Crystal record: Ti6SnBi2 (P-62m)

Ti6SnBi2 was derived from Zr6SnBi2 (P-62m) by replacing Zr by Ti.

Method
Structure relaxed by r2SCAN in our DFT code. Relaxed separately: the hybrid HISS (our DFT code), PBEsol (our DFT code) and the machine-learned potential PET-OMat-S.

Computing times, on virtual CPUs of a shared AMD EPYC server
Method | k-points | One run
r2SCAN (our DFT code) | 5×5×8 | 56 s on 1 CPU
PBEsol (our DFT code) | 5×5×8 | 55 s on 1 CPU
mBEEF (VASP) | 5×5×8 | not given
r2SCAN+SOC (our DFT code) | 5×5×8 | 78 s on 2 CPUs
HISS (our DFT code) | 5×5×8 | 1.7 min on 6 CPUs
PET-OMat-S | n/a | under 1 s on 1 CPU
One run is the wall time to compute the 9-atom cell from scratch, at fixed geometry with those k-points, plus any analysis of its bands, orbitals and charges, which differs between methods.

HISS tends to make a metal's bands too wide and its moments too large, so a GGA is often nearer to measurement. HISS is a doubly range-separated hybrid on PBE, with exact exchange only at middle range. The density of states is a broadened average over interpolated bands, and can be 20% or more from the value at the Fermi level itself. A review of the runs doubts the density of states, as the average over energy may be far from the value at the Fermi level itself, and can even change the other way.

Properties
Property | r2SCAN | HISS | PBEsol | PET-OMat-S
Formation energy (eV/atom) | −0.206 | n/a | −0.210 | −0.132
Volume per atom (Å³) | 19.83 | 19.30 | 19.32 | 20.02
Bulk modulus (GPa) | 109 | n/a | 111 | 99
Density of states at E_F (states/eV per atom) | 0.70 | 0.36 | 0.78 | n/a
Shear modulus (GPa) | 30 | n/a | 30 | 25
Debye temperature from elasticity (K) | 247 | n/a | 244 | 223
Highest phonon at Γ (cm⁻¹) | n/a | n/a | 303 | 290

It has no band gap in r2SCAN, and the states at the Fermi level are mainly Ti d. It has none in HISS either.

Stability
At 0 K, PBEsol finds no imaginary vibration at the zone centre, though PET-OMat-S finds it unstable, with imaginary vibration in a supercell of 18 atoms (down to 33i cm⁻¹).

Structure
data_Ti6SnBi2
_symmetry_space_group_name_H-M 'P-62m'
_symmetry_Int_Tables_number 189
_cell_length_a 7.279
_cell_length_b 7.279
_cell_length_c 3.889
_cell_angle_alpha 90
_cell_angle_beta 90
_cell_angle_gamma 120
loop_
_atom_site_label
_atom_site_fract_x
_atom_site_fract_y
_atom_site_fract_z
Ti1 0 0.397 0
Ti2 0 0.752 0.5
Sn1 0 0 0
Bi1 0.3333 0.6667 0.5